Relaxed structures: SnSe

Biaxial strain was applied to SnSe in the (001) plane. Positive strain is tensile. The atoms and the rest of the lattice relaxed, so that the only stress is the imposed one.

SnSe (Fm-3m), -0.8% biaxial strain in the (001) plane, relaxed in PBEsol (GPAW):
{"group": "I4/mmm", "cell": {"a": 4.165, "c": 5.945}, "sites": [["Se", "2b", 0, 0, 0.5], ["Sn", "2a", 0, 0, 0]]}

SnSe (Fm-3m), -0.8% biaxial strain in the (001) plane, relaxed in r2SCAN (VASP):
{"group": "I4/mmm", "cell": {"a": 4.22, "c": 6.025}, "sites": [["Se", "2b", 0, 0, 0.5], ["Sn", "2a", 0, 0, 0]]}

SnSe (Fm-3m), -0.8% biaxial strain in the (001) plane, relaxed in PBE (CP2K):
{"group": "I4/mmm", "cell": {"a": 4.27, "c": 6.096}, "sites": [["Se", "2b", 0, 0, 0.5], ["Sn", "2a", 0, 0, 0]]}

SnSe (Fm-3m), +0.8% biaxial strain in the (001) plane, relaxed in PBEsol (GPAW):
{"group": "I4/mmm", "cell": {"a": 4.232, "c": 5.93}, "sites": [["Se", "2b", 0, 0, 0.5], ["Sn", "2a", 0, 0, 0]]}

SnSe (Fm-3m), +0.8% biaxial strain in the (001) plane, relaxed in r2SCAN (VASP):
{"group": "I4/mmm", "cell": {"a": 4.288, "c": 6.007}, "sites": [["Se", "2b", 0, 0, 0.5], ["Sn", "2a", 0, 0, 0]]}

SnSe (Fm-3m), +0.8% biaxial strain in the (001) plane, relaxed in PBE (CP2K):
{"group": "I4/mmm", "cell": {"a": 4.339, "c": 6.079}, "sites": [["Se", "2b", 0, 0, 0.5], ["Sn", "2a", 0, 0, 0]]}

SnSe (Fm-3m), +1.6% biaxial strain in the (001) plane, relaxed in PBEsol (GPAW):
{"group": "I4/mmm", "cell": {"a": 4.266, "c": 5.923}, "sites": [["Se", "2b", 0, 0, 0.5], ["Sn", "2a", 0, 0, 0]]}

SnSe (Fm-3m), +1.6% biaxial strain in the (001) plane, relaxed in LDA (Quantum ESPRESSO):
{"group": "I4/mmm", "cell": {"a": 4.227, "c": 5.869}, "sites": [["Se", "2b", 0, 0, 0.5], ["Sn", "2a", 0, 0, 0]]}

SnSe (Fm-3m), +1.6% biaxial strain in the (001) plane, relaxed in r2SCAN (VASP):
{"group": "I4/mmm", "cell": {"a": 4.322, "c": 5.998}, "sites": [["Se", "2b", 0, 0, 0.5], ["Sn", "2a", 0, 0, 0]]}

SnSe (Fm-3m), +1.6% biaxial strain in the (001) plane, relaxed in PBE (CP2K):
{"group": "I4/mmm", "cell": {"a": 4.373, "c": 6.07}, "sites": [["Se", "2b", 0, 0, 0.5], ["Sn", "2a", 0, 0, 0]]}

SnSe (Fm-3m), +1.6% biaxial strain in the (001) plane, other dimensions held, relaxed in PBEsol (GPAW):
{"group": "I4/mmm", "cell": {"a": 4.266, "c": 5.938}, "sites": [["Se", "2b", 0, 0, 0.5], ["Sn", "2a", 0, 0, 0]]}

SnSe (Fm-3m), +1.6% biaxial strain in the (001) plane, other dimensions held, relaxed in r2SCAN (VASP):
{"group": "I4/mmm", "cell": {"a": 4.322, "c": 6.016}, "sites": [["Se", "2b", 0, 0, 0.5], ["Sn", "2a", 0, 0, 0]]}

SnSe (Fm-3m), +1.6% biaxial strain in the (001) plane, other dimensions held, relaxed in PBE (CP2K):
{"group": "I4/mmm", "cell": {"a": 4.373, "c": 6.087}, "sites": [["Se", "2b", 0, 0, 0.5], ["Sn", "2a", 0, 0, 0]]}
